Crystal record: Ti2Ru3 (I4/mmm)

This crystal was derived from V2Ru3 (I4/mmm) by replacing V by Ti.

r2SCAN: meta-GGA DFT (our DFT code), gave the structure
PBEsol: plane-wave DFT (our DFT code), relaxed for itself

Computing times, on virtual CPUs of a shared Intel Xeon server
Method | k-points | One run
r2SCAN (our DFT code) | 12×12×12 | 77 s on 1 CPU
PBEsol (our DFT code) | 12×12×12 | 55 s on 1 CPU
r2SCAN-L (VASP) | 12×12×12 | not given
r2SCAN+SOC (our DFT code) | 12×12×12 | 3.5 min on 4 CPUs
HSE06 (our DFT code) | 10×10×10 | 76 s on 8 CPUs
One run is the wall time to compute the 5-atom cell from scratch, at fixed geometry with those k-points, plus any analysis of its bands, orbitals and charges, which differs between methods.

The plasma energy is the unscreened one, from the bands' slopes on the Fermi surface, which was sampled on a fine grid of its own, and not on the k-mesh. It is not the plasmon's energy, which is shifted by transitions between bands. Among metals that have been measured, Drude fits to optical data mostly come within 10% of such values for simple and noble metals. They are up to about 40% lower for transition metals and their compounds, and lower still for strongly correlated ones. The mean over directions is a root mean square. The product ρλ of resistivity and mean free path follows from the Fermi surface alone, which was sampled on a fine grid of its own, and not on the k-mesh. It assumes one mean free path λ for all electrons, and gives neither ρ nor λ by itself. The smaller it is, the less resistivity a thin film's or wire's surfaces add. As a guide to real films it is rough: among metals that have been measured, fits to resistivity against thickness match it for some, and are larger for most, at times tenfold. The mean over directions is a harmonic one, and can be far from the value in any one direction: here the values in the basal plane and along c differ by a factor of up to 2.0.

Formation energy (eV/atom): r2SCAN gives −0.520, PBEsol gives −0.432
Volume per atom (Å³): r2SCAN gives 14.34, PBEsol gives 14.07
Drude plasma energy (mean over directions), in eV: r2SCAN gives 4.36, PBEsol gives 4.32
Resistivity times mean free path, ρλ (mean over directions), in 10⁻¹⁶ Ω m²: r2SCAN gives 11.2, PBEsol gives 10.4

It has no band gap in r2SCAN, and the states at the Fermi level are mainly Ru d. It has none in HSE06 either.

At 0 K, the machine-learned potential PET-OMat-S finds no imaginary vibration in a supercell of 80 atoms.

The crystal is tetragonal (I4/mmm). Its primitive cell in POSCAR format:
Ti2Ru3
1.0
0 -3.0459 0
-3.0459 0 0
1.523 -1.523 -7.7275
Ti Ru
2 3
Direct
0.3997 0.6003 0.2007
0.6003 0.3997 0.7993
0 0 0
0.1929 0.8071 0.6143
0.8071 0.1929 0.3857